Crystal record: Pb5SeTe4 (R-3m)

The starting structure is that of PbTe (Fm-3m), with 1/5 of the Te replaced by Se in one ordered arrangement.

Structure relaxed by PBEsol in the program VASP. Also run on that structure: the hybrid HSEsol (VASP) and r2SCAN+rVV10 (VASP). Relaxed separately: the machine-learned potential MACE-MPA-0.

Computing times, on virtual CPUs of a shared server
Method | k-points | One run
PBEsol (VASP) | 6×6×6 | 2.7 min on 2 CPUs
r2SCAN+rVV10 (VASP) | 6×6×6 | 12 min on 1 CPU
HSEsol (VASP) | 4×4×4 | 18 min on 12 CPUs
MACE-MPA-0 | n/a | under 1 s on 1 CPU
One run is the wall time to compute the 10-atom cell from scratch, at fixed geometry with those k-points, plus any analysis of its bands, orbitals and charges, which differs between methods.

Spin-orbit coupling is left out of the properties listed below, though the crystal holds Pb and Te.

Property | Method and value
Band gap (eV) | PBEsol gives 0.54, HSEsol gives 0.92, r2SCAN+rVV10 gives 0.86
Formation energy (eV/atom) | PBEsol gives −0.404, MACE-MPA-0 gives −0.456
Volume per atom (Å³) | PBEsol gives 32.36, MACE-MPA-0 gives 34.33
Bulk modulus (GPa) | PBEsol gives 46, MACE-MPA-0 gives 39
Shear modulus (GPa) | PBEsol gives 28, MACE-MPA-0 gives 21
Debye temperature from elasticity (K) | PBEsol gives 189, MACE-MPA-0 gives 166

In PBEsol the gap is nearly direct; the valence edge is mainly Te p and Pb s; the conduction edge is mainly Pb p.

The polar vibrations of monochalcogenides of Ge, Sn or Pb are sensitive to the pseudopotential, the basis and, with a narrow gap or none, the k-mesh. Under one functional, two programs can differ on them by tens of cm⁻¹, and even on whether the cell is stable, so a difference between methods needn't come from the functional. At 0 K, PBEsol finds no imaginary vibration at the zone centre.

The crystal is trigonal (R-3m). Its primitive cell in POSCAR format:
Pb5SeTe4
1.0
2.2538 3.9038 0
-2.2538 3.9038 0
0 -2.6025 18.3898
Se Te Pb
1 4 5
Direct
0 0 0
0.7992 0.7992 0.3977
0.3976 0.3976 0.1927
0.6024 0.6024 0.8073
0.2008 0.2008 0.6023
0.0983 0.0983 0.295
0.6965 0.6965 0.0896
0.3035 0.3035 0.9104
0.9017 0.9017 0.705
0.5 0.5 0.5